Computed properties of BiAsSb2Se3Te3 (Pm)

This crystal was built from Bi2Sb2Se3Te3 (R3m) by replacing 50% of the Bi by As in an ordered pattern.

We optimised the atoms and lattice with plane-wave PBE+D3(BJ) in VASP, keeping the symmetry. We then ran the hybrid HSE06 (VASP) and r2SCAN+rVV10 (VASP) on the result.

Computing times, on virtual CPUs of a shared server
Method | k-points | One run
PBE+D3(BJ) (VASP) | 5×3×1 | 7.4 min on 1 CPU
r2SCAN+rVV10 (VASP) | 5×3×1 | 11 min on 2 CPUs
HSE06 (VASP) | 3×2×1 | 4.7 min on 6 CPUs
One run is the wall time to compute the 20-atom cell from scratch, at fixed geometry with those k-points, plus any analysis of its bands, orbitals and charges, which differs between methods.

The HSE06 k-mesh misses a band edge, which was reached by a step of 0.15 eV along the PBE+D3(BJ) bands. Spin-orbit coupling is left out of the properties listed below, though the crystal holds Bi and Te. In r2SCAN+rVV10, the valence edge lies off the points of symmetry and was only roughly located, which at times puts the hole mass 10% or more off.

The crystal is monoclinic (Pm). Its primitive cell in POSCAR format:
BiAsSb2Se3Te3
1.0
4.1163 0 0
0 7.1558 0.0033
0 -2.3765 19.2522
Se Sb Te As Bi
6 4 6 2 2
Direct
0 0.9879 0.9955
0.5 0.5147 0.0002
0.5 0.9965 0.5066
0 0.5095 0.51
0 0.8607 0.672
0.5 0.421 0.6767
0.5 0.8014 0.9014
0 0.3072 0.9065
0 0.804 0.4119
0.5 0.3068 0.4174
0 0.4134 0.1793
0.5 0.8733 0.1752
0.5 0.111 0.8121
0 0.6017 0.8117
0.5 0.6041 0.3221
0 0.1107 0.3218
0.5 0.69 0.603
0 0.6928 0.0929
0 0.1972 0.5984
0.5 0.1961 0.0855

Sb has 3 Se at 2.96 to 3.03 and 3 Te at 2.95 to 3.00 Å.

Band gap (eV): HSE06 gives 0.42, r2SCAN+rVV10 gives 0.37
Formation energy (eV/atom): PBE+D3(BJ) gives −0.196
Volume per atom (Å³): PBE+D3(BJ) gives 28.36
Harmonic-mean hole mass (m_e): r2SCAN+rVV10 gives 0.16

Its PBE+D3(BJ) energy of mixing from Bi2Sb2Se3Te3 and As2Sb2Se3Te3 in the Cm structure is +6 meV/atom.